Relaxed structures: Ge3Te4

In Ge3Te4, every Ge atom was replaced by Si or Ti. Each began in the structure of Ge3Te4, and the atoms and the lattice relaxed within its symmetry.

Ge3Te4 (R-3m), relaxed in vdW-DF3-opt1 (Quantum ESPRESSO):
{"group": "R-3m", "cell": {"a": 4.008, "c": 40.899}, "sites": [["Ge", "3a", 0, 0, 0], ["Ge", "6c", 0, 0, 0.2416], ["Te", "6c", 0, 0, 0.1299], ["Te", "6c", 0, 0, 0.376]]}

Si3Te4 (R-3m), relaxed in r2SCAN+rVV10 (our DFT code):
{"group": "R-3m", "cell": {"a": 3.91, "c": 40.56}, "sites": [["Si", "3a", 0, 0, 0], ["Si", "6c", 0, 0, 0.2455], ["Te", "6c", 0, 0, 0.1244], ["Te", "6c", 0, 0, 0.3743]]}

Si3Te4 (R-3m), relaxed in vdW-DF3-opt1 (Quantum ESPRESSO):
{"group": "R-3m", "cell": {"a": 3.911, "c": 40.406}, "sites": [["Si", "3a", 0, 0, 0], ["Si", "6c", 0, 0, 0.2444], ["Te", "6c", 0, 0, 0.1263], ["Te", "6c", 0, 0, 0.375]]}

Si3Te4 (R-3m), relaxed in LDA (CP2K):
{"group": "R-3m", "cell": {"a": 3.889, "c": 39.648}, "sites": [["Si", "3a", 0, 0, 0], ["Si", "6c", 0, 0, 0.2449], ["Te", "6c", 0, 0, 0.126], ["Te", "6c", 0, 0, 0.375]]}

Ti3Te4 (R-3m), spin-polarized, unstable to distortion according to a learned potential, relaxed in r2SCAN+rVV10 (our DFT code):
{"group": "R-3m", "cell": {"a": 3.933, "c": 41.258}, "sites": [["Te", "6c", 0, 0, 0.1248], ["Te", "6c", 0, 0, 0.3756], ["Ti", "3a", 0, 0, 0], ["Ti", "6c", 0, 0, 0.2461]]}

Si3Te4 (R-3m), held on the lattice of Ge3Te4, relaxed in r2SCAN+rVV10 (our DFT code) (doubtful: two programs disagree under rVV10):
{"group": "R-3m", "cell": {"a": 4.0, "c": 41.438}, "sites": [["Si", "3a", 0, 0, 0], ["Si", "6c", 0, 0, 0.248], ["Te", "6c", 0, 0, 0.1206], ["Te", "6c", 0, 0, 0.3729]]}

Si3Te4 (R-3m), held on the lattice of Ge3Te4, relaxed in rVV10 (our DFT code) (doubtful: two programs disagree under rVV10):
{"group": "R-3m", "cell": {"a": 4.112, "c": 41.914}, "sites": [["Si", "3a", 0, 0, 0], ["Si", "6c", 0, 0, 0.2447], ["Te", "6c", 0, 0, 0.1237], ["Te", "6c", 0, 0, 0.3729]]}

Si3Te4 (R-3m), held on the lattice of Ge3Te4, relaxed in LDA (CP2K):
{"group": "R-3m", "cell": {"a": 3.979, "c": 40.396}, "sites": [["Si", "3a", 0, 0, 0], ["Si", "6c", 0, 0, 0.2471], ["Te", "6c", 0, 0, 0.1225], ["Te", "6c", 0, 0, 0.3737]]}
